Relaxed structures: Nb3Sn

In Nb3Sn, one Sn atom in 8 was replaced by V or Pd. All runs used one cell of 32 atoms, in which the atoms and the lattice relaxed.

V substituting for Sn in Nb3Sn (Pm-3n), 1 in 8, relaxed in r2SCAN:
{"group": "Im-3", "cell": {"a": 10.57}, "sites": [["Nb", "24g", 0, 0.1216, 0.2448], ["Nb", "24g", 0, 0.3756, 0.2488], ["Sn", "6b", 0, 0, 0.5], ["Sn", "8c", 0.25, 0.25, 0.25], ["V", "2a", 0, 0, 0]]}

V substituting for Sn in Nb3Sn (Pm-3n), 1 in 8, relaxed in PBEsol:
{"group": "Im-3", "cell": {"a": 10.481}, "sites": [["Nb", "24g", 0, 0.1218, 0.2446], ["Nb", "24g", 0, 0.3757, 0.2489], ["Sn", "6b", 0, 0, 0.5], ["Sn", "8c", 0.25, 0.25, 0.25], ["V", "2a", 0, 0, 0]]}

V substituting for Sn in Nb3Sn (Pm-3n), 1 in 8, relaxed in r2SCAN+SOC:
{"group": "Im-3", "cell": {"a": 10.569}, "sites": [["Nb", "24g", 0, 0.1216, 0.2449], ["Nb", "24g", 0, 0.3757, 0.2488], ["Sn", "6b", 0, 0, 0.5], ["Sn", "8c", 0.25, 0.25, 0.25], ["V", "2a", 0, 0, 0]]}

V substituting for Sn in Nb3Sn (Pm-3n), 1 in 8, relaxed in HSE06:
{"group": "Im-3", "cell": {"a": 10.527}, "sites": [["Nb", "24g", 0, 0.1212, 0.2447], ["Nb", "24g", 0, 0.3753, 0.2486], ["Sn", "6b", 0, 0, 0.5], ["Sn", "8c", 0.25, 0.25, 0.25], ["V", "2a", 0, 0, 0]]}

Pd substituting for Sn in Nb3Sn (Pm-3n), 1 in 8, relaxed in r2SCAN:
{"group": "Im-3", "cell": {"a": 10.575}, "sites": [["Nb", "24g", 0, 0.1222, 0.2486], ["Nb", "24g", 0, 0.3728, 0.2481], ["Pd", "2a", 0, 0, 0], ["Sn", "6b", 0, 0, 0.5], ["Sn", "8c", 0.25, 0.25, 0.25]]}

Pd substituting for Sn in Nb3Sn (Pm-3n), 1 in 8, relaxed in PBEsol:
{"group": "Im-3", "cell": {"a": 10.483}, "sites": [["Nb", "24g", 0, 0.1227, 0.2476], ["Nb", "24g", 0, 0.3731, 0.2484], ["Pd", "2a", 0, 0, 0], ["Sn", "6b", 0, 0, 0.5], ["Sn", "8c", 0.25, 0.25, 0.25]]}

Pd substituting for Sn in Nb3Sn (Pm-3n), 1 in 8, relaxed in r2SCAN+SOC:
{"group": "Im-3", "cell": {"a": 10.573}, "sites": [["Nb", "24g", 0, 0.1222, 0.2488], ["Nb", "24g", 0, 0.3727, 0.2479], ["Pd", "2a", 0, 0, 0], ["Sn", "6b", 0, 0, 0.5], ["Sn", "8c", 0.25, 0.25, 0.25]]}

Pd substituting for Sn in Nb3Sn (Pm-3n), 1 in 8, relaxed in HSE06:
{"group": "Im-3", "cell": {"a": 10.536}, "sites": [["Nb", "24g", 0, 0.1215, 0.2506], ["Nb", "24g", 0, 0.3722, 0.2469], ["Pd", "2a", 0, 0, 0], ["Sn", "6b", 0, 0, 0.5], ["Sn", "8c", 0.25, 0.25, 0.25]]}
